Crystal record: W2MoS8O (Cmmm)

This crystal was modelled from W2MoO9 (Cmmm; itself made from WO3 by substitution) by replacing 88.9% of the O by S in an ordered pattern.

Method
We optimised the atoms and lattice with plane-wave PBEsol in VASP, keeping the symmetry. For comparison we relaxed it with the machine-learned potential PET-MAD-S 1.6.

Computing times, on virtual CPUs of a shared server
Method | k-points | One run
PBEsol (VASP) | 5×5×9 | 3.6 min on 6 CPUs
PET-MAD-S 1.6 | n/a | under 1 s on 1 CPU
One run is the wall time to compute the 12-atom cell from scratch, at fixed geometry with those k-points, plus any analysis of its bands, orbitals and charges, which differs between methods.

A machine-learned potential finds that this structure, once disturbed, distorts and gains at least 245 meV per atom. The density of states is a broadened average over interpolated bands, and can be 20% or more from the value at the Fermi level itself. The formation energy's elemental references include the S8 molecule.

Structure
data_W2MoS8O
_symmetry_space_group_name_H-M 'Cmmm'
_symmetry_Int_Tables_number 65
_cell_length_a 9.064
_cell_length_b 15.606
_cell_length_c 4.43
_cell_angle_alpha 90
_cell_angle_beta 90
_cell_angle_gamma 90
loop_
_atom_site_label
_atom_site_fract_x
_atom_site_fract_y
_atom_site_fract_z
S1 0.3252 0.1067 0
S2 0 0.2102 0
O1 0 0.5 0.5
S3 0.25 0.25 0.5
Mo1 0 0.5 0
W1 0.25 0.25 0

Properties
Formation energy (eV/atom): PBEsol gives −0.109
Volume per atom (Å³): PBEsol gives 26.11, PET-MAD-S 1.6 gives 25.94
Bulk modulus (GPa): PET-MAD-S 1.6 gives 90
Density of states within 0.4 eV of E_F (states/eV per atom): PBEsol gives 0.53

It has no band gap in PBEsol.

Stability
At 0 K, PET-MAD-S 1.6 finds it unstable, with imaginary vibration at the zone centre (down to 537i cm⁻¹).